Computed properties of MnAg2AuS4 (I-42m)

This crystal was modelled from MnAg3S4 (I-42m) by replacing 33.3% of the Ag by Au in an ordered pattern.

How was it computed?
PBEsol: plane-wave DFT (our DFT code), gave the structure
HSE06: hybrid DFT (our DFT code), relaxed for itself
MACE-MPA-0: machine-learned potential, relaxed for itself

Computing times, on virtual CPUs of a shared AMD EPYC server
Method | k-points | One run
PBEsol (our DFT code) | 9×9×9 | 2.1 min on 1 CPU
r2SCAN+SOC (VASP) | 9×9×9 | not given
r2SCAN (our DFT code) | 9×9×9 | 2.5 min on 1 CPU
TM (VASP) | 9×9×9 | not given
HSE06 (our DFT code) | 7×7×7 | 94 s on 16 CPUs
MACE-MPA-0 | n/a | under 1 s on 1 CPU
PBEsol+DMFT (w2dynamics) | 6×6×6 | not given
One run is the wall time to compute the 8-atom cell from scratch, at fixed geometry with those k-points, plus any analysis of its bands, orbitals and charges, which differs between methods. DMFT's k-points and times are for primitive cells, which can have fewer atoms, and one run covers its bands and all the iterations of its loop.

The formation energy's elemental references include antiferromagnetic fcc Mn and the S8 molecule. HSE06 tends to make a metal's bands too wide and its moments too large, so a GGA is often nearer to measurement. The density of states is a broadened average over interpolated bands, and can be 20% or more from the value at the Fermi level itself. Bulk MnAg2AuS4 was computed with parallel spins. At its relaxed geometry under PBEsol, the lower of two antiparallel starts ends within 15 meV per magnetic atom, so the true order is left open.

What does the calculation predict?
Property | PBEsol | HSE06 | MACE-MPA-0
Formation energy (eV/atom) | −0.147 | −0.095 | −0.160
Spin moment per atom (μB) | 0.24 | 0.25 | n/a
Volume per atom (Å³) | 20.44 | 22.22 | 22.22
Bulk modulus (GPa) | n/a | n/a | 59
Density of states within 0.4 eV of E_F (states/eV per atom) | 0.44 | 0.40 | n/a

It has no band gap in PBEsol, and the states at the Fermi level are mainly S p and Mn d. It has none in HSE06 either. Dynamical mean-field theory (PBEsol+DMFT in w2dynamics; U = 6 eV and J = 0.76 eV on Mn d; a static U of 3 eV on S p) describes the paramagnet at 600 K. Such results depend on U and J, and some true Mott insulators stay metals. The paramagnet is a bad metal, in which d electrons of Mn scatter too strongly to form quasiparticles, so it has no mass enhancement. It has unscreened d moments of up to 2.1 μB.

What is known of its stability?
At 0 K, PBEsol finds it unstable, with imaginary vibration at the zone centre (down to 46i cm⁻¹).

Where are the atoms?
data_MnAg2AuS4
_symmetry_space_group_name_H-M 'I-42m'
_symmetry_Int_Tables_number 121
_cell_length_a 5.559
_cell_length_b 5.559
_cell_length_c 10.579
_cell_angle_alpha 90
_cell_angle_beta 90
_cell_angle_gamma 90
loop_
_atom_site_label
_atom_site_fract_x
_atom_site_fract_y
_atom_site_fract_z
S1 0.2737 0.2737 0.1103
Mn1 0 0 0.5
Au1 0 0 0
Ag1 0 0.5 0.25